Trigonal Mn2Ni4TlGa from first principles

This crystal was built from Mn2Ni4InGa (R-3m; itself made from Ni2MnIn by substitution) by replacing In by Tl.

VASP relaxed the cell in PBEsol, with PBE PAW potentials (Mn_pv, Ni, Ga_d, Tl_d), a 500 eV cutoff, Gaussian smearing of 0.1 eV. A copy was also relaxed with the machine-learned potential MACE-MPA-0.

Computing times, on virtual CPUs of a shared Intel Xeon server
Method | k-points | One run
PBEsol (VASP) | 10×10×10 | 2.5 min on 8 CPUs
MACE-MPA-0 | n/a | under 1 s on 1 CPU
One run is the wall time to compute the 8-atom cell from scratch, at fixed geometry with those k-points, plus any analysis of its bands, orbitals and charges, which differs between methods.

The formation energy's elemental references include antiferromagnetic fcc Mn. The density of states is a broadened average over interpolated bands, and can be 20% or more from the value at the Fermi level itself. The spins were started parallel, and another order may lie lower.

The crystal is trigonal (R-3m). Its primitive cell in extended XYZ format, in Å:
8
Lattice="0 0 -4.1224 -3.5701 0 -2.0612 1.19 6.8948 2.0612" pbc="T T T"
Mn -2.38 1.676 -4.122
Mn 0 5.218 0
Ni 0 2.375 0
Ni -1.19 0.772 -2.061
Ni -1.19 6.123 -2.061
Ni -2.38 4.52 -4.122
Ga 0 0 0
Tl -1.19 3.447 -2.061

Property | PBEsol | MACE-MPA-0
Formation energy (eV/atom) | −0.064 | −0.085
Spin moment per atom (μB) | 1.01 | n/a
Volume per atom (Å³) | 12.68 | 13.47
Bulk modulus (GPa) | n/a | 127
Density of states at E_F (states/eV per atom) | 0.64 | n/a

It has no band gap in PBEsol, and the states at the Fermi level are mainly Ni d and Mn d.

At 0 K, MACE-MPA-0 finds a vibration that is very soft or unstable.